Relaxed structures: SnSiGe2

Films of SnSiGe2 with (001) faces were cut to different thicknesses. Hydrogen caps every broken bond. Indices refer to the conventional cell of the ordered crystal (C2/m). The in-plane lattice was held at the bulk's, and all atoms relaxed.

The (001) surface of SnSiGe2 (C2/m), 7.1 Å film, hydrogen-capped, relaxed in PBE (GPAW):
14
Lattice="7.2501 -0.0009 0 -1.1963 3.9903 0 0 0 22.1797" pbc="T T F"
H 4.722 1.416 6.695
H -0.141 2.132 6.963
Ge 5.823 1.746 7.756
H 1.704 2.685 8.14
Si 4.963 3.662 9.038
Sn 2.538 2.935 9.642
Ge 2.374 0.712 11.02
Ge 0.007 0.002 11.16
Sn 5.897 1.768 12.538
Si 3.471 1.041 13.142
H -0.519 2.019 14.039
Ge 2.611 2.957 14.423
H 1.325 2.572 15.217
H 3.713 3.287 15.485

The (001) surface of SnSiGe2 (C2/m), 14.2 Å film, hydrogen-capped, relaxed in PBE (GPAW):
22
Lattice="7.2501 -0.0009 0 -1.1963 3.9903 0 0 0 29.2944" pbc="T T F"
H 4.756 1.426 6.718
H -0.107 2.142 7.01
Ge 5.849 1.754 7.79
H 1.739 2.696 8.094
Si 4.971 3.665 9.07
Sn 2.537 2.935 9.617
Ge 2.378 0.713 10.998
Ge 0.008 0.002 11.203
Sn 5.936 1.78 12.634
Si 3.463 1.038 13.133
Ge 2.355 2.881 14.368
Ge 0.019 2.18 14.926
Si 0.108 0.032 16.161
Sn 3.688 3.28 16.66
Ge 3.563 1.068 18.092
Ge 1.193 0.358 18.296
Sn -0.162 2.126 19.678
Si 4.653 1.395 20.225
H 0.636 2.365 21.201
Ge 3.775 3.306 21.504
H 2.482 2.918 22.285
H 4.869 3.634 22.576

The (001) surface of SnSiGe2 (C2/m), 21.3 Å film, hydrogen-capped, relaxed in PBE (GPAW):
30
Lattice="7.2501 -0.0009 0 -1.1963 3.9903 0 0 0 36.409" pbc="T T F"
H 4.767 1.429 6.723
H -0.096 2.146 7.014
Ge 5.861 1.757 7.795
H 1.752 2.7 8.088
Si 4.982 3.668 9.075
Sn 2.545 2.938 9.614
Ge 2.386 0.715 10.994
Ge 0.017 0.005 11.208
Sn 5.945 1.782 12.642
Si 3.471 1.04 13.129
Ge 2.361 2.882 14.362
Ge 0.029 2.183 14.937
Si 0.112 0.034 16.173
Sn 3.691 3.281 16.654
Ge 3.57 1.07 18.088
Ge 1.192 0.357 18.321
Sn -0.126 2.137 19.755
Si 4.649 1.394 20.236
Ge 3.536 3.235 21.472
Ge 1.204 2.535 22.047
Si 1.291 0.387 23.28
Sn 4.87 3.634 23.767
Ge 4.744 1.422 25.201
Ge 2.375 0.712 25.415
Sn 1.02 2.48 26.795
Si 5.834 1.749 27.334
H 1.813 2.718 28.321
Ge 4.954 3.66 28.614
H 3.661 3.272 29.395
H 6.048 3.988 29.686
